Al8C4SO3 (R3m)

Al8C4SO3 was built from Al2CO (R3m; itself made from InP by substitution) by replacing 25% of the O by S in an ordered pattern. Relaxed with PBEsol (GPAW) in place of PBEsol (VASP), this cell has proportions that differ by 4%, so its geometry is uncertain.

Method
VASP relaxed the cell in PBEsol, with PBE PAW potentials (C, O, Al, S), a 520 eV cutoff, Gaussian smearing of 0.02 eV. That geometry also served for the hybrid HSE06 (VASP). A copy was also relaxed with the machine-learned potential MACE-MPA-0.

Computing times, on virtual CPUs of a shared server
Method | k-points | One run
PBEsol (VASP) | 5×5×5 | 2.1 min on 1 CPU
r2SCAN (VASP) | 5×5×5 | 4.9 min on 1 CPU
HSE06 (VASP) | 3×3×3 | 3 min on 6 CPUs
MACE-MPA-0 | n/a | under 1 s on 1 CPU
One run is the wall time to compute the 16-atom cell from scratch, at fixed geometry with those k-points, plus any analysis of its bands, orbitals and charges, which differs between methods.

The formation energy's elemental references include diamond-cubic C and the S8 molecule.

Properties
Band gap (eV): PBEsol gives 0.00, HSE06 gives 0.42
Formation energy (eV/atom): PBEsol gives −0.887, MACE-MPA-0 gives −1.011
Volume per atom (Å³): PBEsol gives 13.01, MACE-MPA-0 gives 14.37
Bulk modulus (GPa): MACE-MPA-0 gives 68

It has no band gap in PBEsol. In GPAW, PBEsol gives a volume per atom of 12.70 Å³.

Stability
At 0 K, PBEsol finds no imaginary vibration at the zone centre. Its PBEsol energy of mixing from Al2CO and Al2CS in the R3m structure is +54 meV/atom.

Structure
data_Al8C4SO3
_symmetry_space_group_name_H-M 'R3m'
_symmetry_Int_Tables_number 160
_cell_length_a 6.534
_cell_length_b 6.534
_cell_length_c 16.893
_cell_angle_alpha 90
_cell_angle_beta 90
_cell_angle_gamma 120
loop_
_atom_site_label
_atom_site_fract_x
_atom_site_fract_y
_atom_site_fract_z
C1 0.3336 0.1668 0.0417
C2 0 0 0.3775
S1 0 0 0.8811
O1 0.164 0.3281 0.1946
Al1 0.3037 0.1519 0.154
Al2 0 0 0.4913
Al3 0.0003 0.5002 0.0207
Al4 0 0 0.0172